Hexagonal InAu2Sb from first principles

This crystal was derived from InCu2Sb (P-6m2; itself made from SnCu by substitution) by replacing Cu by Au.

The geometry is from PBE (VASP, 500 eV cutoff) under symmetry constraints. Values from the machine-learned potential SevenNet-0 follow a separate relaxation.

Computing times, on virtual CPUs of a shared server
Method | k-points | One run
PBE (VASP) | 11×11×8 | 82 s on 1 CPU
r2SCAN (VASP) | 11×11×8 | 5.7 min on 2 CPUs
SevenNet-0 | n/a | under 1 s on 1 CPU
One run is the wall time to compute the 4-atom cell from scratch, at fixed geometry with those k-points, plus any analysis of its bands, orbitals and charges, which differs between methods.

The plasma energy is the unscreened one, from the bands' slopes on the Fermi surface, which was sampled on a fine grid of its own, and not on the k-mesh. It is not the plasmon's energy, which is shifted by transitions between bands. Among metals that have been measured, Drude fits to optical data mostly come within 10% of such values for simple and noble metals. They are up to about 40% lower for transition metals and their compounds, and lower still for strongly correlated ones. The mean over directions is a root mean square. Spin-orbit coupling can matter with Au: in tests on metals with 5d elements, it lowered the plasma energy by 5% typically and 17% at most. The product ρλ of resistivity and mean free path follows from the Fermi surface alone, which was sampled on a fine grid of its own, and not on the k-mesh. It assumes one mean free path λ for all electrons, and gives neither ρ nor λ by itself. The smaller it is, the less resistivity a thin film's or wire's surfaces add. As a guide to real films it is rough: among metals that have been measured, fits to resistivity against thickness match it for some, and are larger for most, at times tenfold. The mean over directions is a harmonic one. Spin-orbit coupling can matter with Au: in tests on W and Pt, it raised ρλ by 10 to 25%.

The crystal is hexagonal (P-6m2). Its primitive cell in POSCAR format:
InAu2Sb
1.0
4.4028 0 0
-2.2014 3.813 0
0 0 5.6387
Au In Sb
2 1 1
Direct
0.6667 0.3333 0.7484
0.6667 0.3333 0.2516
0.3333 0.6667 0.5
0 0 0

At 0 K, SevenNet-0 finds almost no stiffness against one strain.

Property | Method and value
Formation energy (eV/atom) | PBE gives −0.161, SevenNet-0 gives −0.138
Volume per atom (Å³) | PBE gives 23.67, SevenNet-0 gives 23.78
Drude plasma energy (mean over directions), in eV | PBE gives 6.28
Resistivity times mean free path, ρλ (mean over directions), in 10⁻¹⁶ Ω m² | PBE gives 12.8

It has no band gap in PBE.